CoPt2Cu4 (P1)

CoPt2Cu4 was derived from Pt3Cu4 (R3) by replacing 33.3% of the Pt by Co in an ordered pattern.

Method
We optimised the atoms and lattice with plane-wave PBEsol in VASP. We then ran v2-sregTM (VASP) and r2SCAN (GPAW) on the result. For comparison we relaxed it with the machine-learned potential MACE-MPA-0.

Computing times, on virtual CPUs of a shared Intel Xeon server
Method | k-points | One run
PBEsol (VASP) | 8×8×8 | not given
v2-sregTM (VASP) | 8×8×8 | not given
r2SCAN (GPAW) | 8×8×8 | 45 min on 8 CPUs
MACE-MPA-0 | n/a | under 1 s on 1 CPU
PBEsol+DMFT (w2dynamics) | 8×8×8 | not given
One run is the wall time to compute the 7-atom cell from scratch, at fixed geometry with those k-points, plus any analysis of its bands, orbitals and charges, which differs between methods. DMFT's k-points and times are for primitive cells, which can have fewer atoms, and one run covers its bands and all the iterations of its loop.

v2-sregTM is a simplified and regularised form of Tao and Mo's meta-GGA. The density of states is a broadened average over interpolated bands, and can be 20% or more from the value at the Fermi level itself. The spins were started parallel, and another order may lie lower.

Structure
{"space_group": "P1 (No. 1)", "abc_angstrom": [4.476, 4.503, 4.537], "angles": [99.72, 99.56, 99.57], "sites": [["Cu", "1a", 0.3427, 0.3361, 0.337], ["Cu", "1a", 0.6172, 0.9086, 0.4759], ["Cu", "1a", 0.4765, 0.6205, 0.9008], ["Cu", "1a", 0.8953, 0.4699, 0.6137], ["Co", "1a", 0.7666, 0.1891, 0.0441], ["Pt", "1a", 0.0329, 0.7485, 0.189], ["Pt", "1a", 0.2005, 0.059, 0.7712]]}

Properties
Property | Method and value
Formation energy (eV/atom) | PBEsol gives −0.033, MACE-MPA-0 gives −0.044
Spin moment per atom (μB) | PBEsol gives 0.29, v2-sregTM gives 0.31, r2SCAN gives 0.32
Volume per atom (Å³) | PBEsol gives 12.44, MACE-MPA-0 gives 13.05
Bulk modulus (GPa) | MACE-MPA-0 gives 165
Density of states within 0.4 eV of E_F (states/eV per atom) | PBEsol gives 0.76, v2-sregTM gives 0.55, r2SCAN gives 0.48

It has no band gap in PBEsol, and the states at the Fermi level are mainly Co d and Pt d. Dynamical mean-field theory (PBEsol+DMFT in w2dynamics; U = 7.3 eV and J = 0.88 eV on Co d) describes the paramagnet at 600 K. Such results depend on U and J. The paramagnet is a metal whose quasiparticles are damped, so its mass enhancement is rough. It has a mass enhancement of 3.1 and unscreened d moments of up to 1.4 μB.

Stability
At 0 K, MACE-MPA-0 finds no imaginary vibration in a supercell of 56 atoms. Its PBEsol energy of mixing from Pt3Cu4 and Co3Cu4 in the R3 structure is −15 meV/atom.